Relaxed structures: LiMnAsO4

Films of LiMnAsO4 with (100) faces were cut to different thicknesses. Each has the bulk's composition, and bare surfaces. The in-plane lattice was held at the bulk's, and all atoms relaxed.

The (100) surface of LiMnAsO4 (I-4), 5.0 Å film, spin-polarized, relaxed in PBE (VASP):
14
Lattice="4.9789 0 0 0 7.9515 0 0 0 17.5057" pbc="T T F"
O 0.907 4.862 6.692
O 3.437 6.356 6.702
Li 2.463 7.785 7.44
As 4.852 5.928 7.542
Mn 2.455 4.54 7.859
O 0.787 7.254 8.188
O 3.305 1.045 8.622
O 4.163 5.02 8.884
O 1.703 3.279 9.317
Mn 0.034 0.564 9.647
As 2.617 1.952 9.963
Li 0.026 3.809 10.065
O 1.583 0.886 10.814
O 4.032 2.38 10.804

The (100) surface of LiMnAsO4 (I-4), 7.5 Å film, spin-polarized, relaxed in PBE (VASP):
21
Lattice="4.9789 0 0 0 7.9515 0 0 0 19.9951" pbc="T T F"
O 0.968 4.981 6.501
O 3.672 6.798 6.603
As 4.882 5.97 7.416
Mn 2.354 4.373 7.728
Li 2.54 7.812 7.675
O 0.923 7.001 8.409
O 4.074 4.874 8.55
O 3.476 0.981 9.005
O 1.495 2.988 8.994
As 2.489 1.994 9.998
Li 0 3.911 9.998
Mn 0 7.896 9.998
O 1.503 0.981 10.99
O 3.484 2.988 11.001
O 0.905 4.874 11.445
O 4.056 7.001 11.586
Mn 2.625 4.373 12.267
Li 2.439 7.812 12.32
As 0.097 5.97 12.579
O 1.307 6.798 13.392
O 4.011 4.981 13.494

The (100) surface of LiMnAsO4 (I-4), 10.0 Å film, spin-polarized, relaxed in PBE (VASP):
28
Lattice="4.9789 0 0 0 7.9515 0 0 0 22.4846" pbc="T T F"
O 0.98 4.975 6.502
O 3.672 6.783 6.59
As 4.888 5.966 7.405
Mn 2.359 4.384 7.749
Li 2.541 7.81 7.652
O 0.924 7.012 8.389
O 4.088 4.879 8.552
O 3.462 0.992 8.98
O 1.489 3.009 9.02
As 2.486 1.991 9.996
Li 0.001 3.947 10.027
Mn 4.973 7.921 9.961
O 1.492 0.974 10.981
O 3.494 2.968 11.002
O 0.997 4.95 11.504
O 3.974 6.944 11.483
Mn 2.495 3.945 12.523
As 0.003 5.967 12.489
Li 2.489 7.923 12.458
O 4.006 4.968 13.504
O 1 6.985 13.465
O 3.38 0.903 13.932
O 1.566 3.036 14.096
Mn 0.13 0.408 14.736
Li 4.928 3.834 14.832
As 2.58 1.99 15.079
O 3.796 2.808 15.894
O 1.509 0.999 15.983

The (100) surface of LiMnAsO4 (I-4), 12.4 Å film, spin-polarized, relaxed in PBE (VASP):
35
Lattice="4.9789 0 0 0 7.9515 0 0 0 24.974" pbc="T T F"
O 0.978 4.98 6.496
O 3.673 6.789 6.584
As 4.886 5.969 7.401
Mn 2.356 4.379 7.737
Li 2.538 7.808 7.65
O 0.921 7.01 8.391
O 4.083 4.879 8.543
O 3.468 0.99 8.972
O 1.488 3.003 9.008
As 2.488 1.988 9.984
Li 4.977 3.945 10.013
Mn 4.976 7.921 9.967
O 1.503 0.972 10.976
O 3.493 2.972 10.987
O 0.985 4.963 11.482
O 3.972 6.967 11.501
Li 2.489 0.012 12.487
Mn 2.489 3.968 12.487
As 0 5.967 12.487
O 3.994 4.963 13.492
O 1.007 6.967 13.473
O 3.476 0.972 13.998
O 1.486 2.972 13.987
As 2.49 1.988 14.99
Li 0.001 3.945 14.961
Mn 0.003 7.921 15.007
O 1.51 0.99 16.002
O 3.491 3.003 15.966
O 0.896 4.879 16.431
O 4.058 7.01 16.583
Mn 2.622 4.379 17.237
Li 2.441 7.808 17.324
As 0.093 5.969 17.573
O 1.306 6.789 18.39
O 4.001 4.98 18.478
